Relaxed structures: La3Co2Zn2

In La3Co2Zn2, every La atom was replaced by Ce or Pr. Each began in the structure of La3Co2Zn2, and the atoms and the lattice relaxed within its symmetry.

Ce3Co2Zn2 (C2/m), held on the lattice of La3Co2Zn2, spin-polarized, relaxed in PBEsol (VASP):
{"group": "C2/m", "cell": {"a": 11.193, "b": 3.764, "c": 7.821, "beta": 110.41}, "sites": [["Ce", "2a", 0, 0, 0], ["Ce", "4i", 0.1922, 0, 0.704], ["Co", "4i", 0.1743, 0.5, 0.9063], ["Zn", "4i", 0.0373, 0.5, 0.3493]]}
